Relaxed structures: TiPtSi2

Biaxial strain was applied to TiPtSi2 in the (100) plane. Positive strain is tensile. Indices refer to the conventional cell of the ordered crystal (Pmn21). The atoms and the rest of the lattice relaxed, so that the only stress is the imposed one.

TiPtSi2 (Pmn21), -1% biaxial strain in the (100) plane, relaxed in PBE (VASP):
{"group": "Pmn2_1", "cell": {"a": 4.091, "b": 5.601, "c": 5.059}, "sites": [["Pt", "2a", 0, 0.6035, 0.1348], ["Si", "2a", 0, 0.2126, 0.8598], ["Si", "2a", 0, 0.67, 0.6411], ["Ti", "2a", 0, 0.0895, 0.3644]]}

TiPtSi2 (Pmn21), -2% biaxial strain in the (100) plane, relaxed in PBE (VASP):
{"group": "Pmn2_1", "cell": {"a": 4.138, "b": 5.544, "c": 5.008}, "sites": [["Pt", "2a", 0, 0.6036, 0.1345], ["Si", "2a", 0, 0.2108, 0.8608], ["Si", "2a", 0, 0.6696, 0.6395], ["Ti", "2a", 0, 0.0908, 0.3653]]}

TiPtSi2 (Pmn21), -3% biaxial strain in the (100) plane, relaxed in PBE (VASP):
{"group": "Pmn2_1", "cell": {"a": 4.186, "b": 5.487, "c": 4.957}, "sites": [["Pt", "2a", 0, 0.6037, 0.134], ["Si", "2a", 0, 0.2087, 0.8618], ["Si", "2a", 0, 0.6692, 0.638], ["Ti", "2a", 0, 0.0922, 0.3663]]}

TiPtSi2 (Pmn21), -3% biaxial strain in the (100) plane, other dimensions held, relaxed in PBE (VASP):
{"group": "Pmn2_1", "cell": {"a": 4.044, "b": 5.487, "c": 4.957}, "sites": [["Pt", "2a", 0, 0.6042, 0.1341], ["Si", "2a", 0, 0.2086, 0.8608], ["Si", "2a", 0, 0.6725, 0.6398], ["Ti", "2a", 0, 0.0911, 0.3652]]}
